Relaxed structures: CuInSe2

The amount of Cd in strained CuInSe2 was varied, by putting it in place of one In atom in cells of 36 and 16 atoms. In each cell the atoms and the lattice normal to the strained plane relaxed.

CuInSe2 (P3m1), under +1% of biaxial strain in the (0001) plane (on the ordered crystal's own axes), relaxed in PBEsol (VASP):
{"group": "P3m1", "cell": {"a": 4.108, "c": 6.681}, "sites": [["Cu", "1a", 0, 0, 0.9712], ["In", "1b", "1/3", "2/3", 0.5284], ["Se", "1a", 0, 0, 0.3431], ["Se", "1b", "1/3", "2/3", 0.909]]}

Cd substituting for In in CuInSe2 (P3m1), under +1% of biaxial strain in the (0001) plane (on the ordered crystal's own axes), 11.1% Cd, relaxed in PBEsol (VASP):
{"group": "R3m", "cell": {"a": 12.325, "c": 20.065}, "sites": [["Cd", "3a", 0, 0, 0.1774], ["Cu", "9b", 0.1103, 0.5552, 0.6577], ["Cu", "9b", 0.1105, 0.2209, 0.3231], ["Cu", "9b", 0.1111, 0.5555, 0.3237], ["In", "3a", 0, 0, 0.508], ["In", "3a", 0, 0, 0.8435], ["In", "18c", 0.0009, 0.3363, 0.8421], ["Se", "3a", 0, 0, 0.3047], ["Se", "3a", 0, 0, 0.6355], ["Se", "3a", 0, 0, 0.9705], ["Se", "9b", 0.1099, 0.555, 0.1148], ["Se", "9b", 0.1102, 0.5551, 0.7813], ["Se", "9b", 0.1111, 0.2222, 0.7819], ["Se", "18c", 0, 0.3335, 0.9693]]}

Cd substituting for In in CuInSe2 (P3m1), under +1% of biaxial strain in the (0001) plane (on the ordered crystal's own axes), 25% Cd, relaxed in PBEsol (VASP):
16
Lattice="2.0586 -3.5555 -6.7062 -2.0498 3.5606 -6.7062 4.1085 7.1161 -0.0053" pbc="T T T"
Se 2.057 1.188 -11.102
Se 4.106 4.752 -11.09
In 2.09 3.541 -9.912
Cd 0.007 0.004 -9.843
Se 0.01 0.006 -7.284
Se 2.064 3.559 -7.343
Cu 2.054 1.186 -6.9
Cu 0.011 4.75 -6.895
Cu 4.114 4.759 -6.887
Cu 2.07 8.299 -6.887
Se 2.057 1.188 -4.365
Se 4.109 4.736 -4.384
In 2.053 3.596 -3.206
In 4.074 7.096 -3.216
Se 0 0 -0.634
Se 2.056 3.563 -0.637
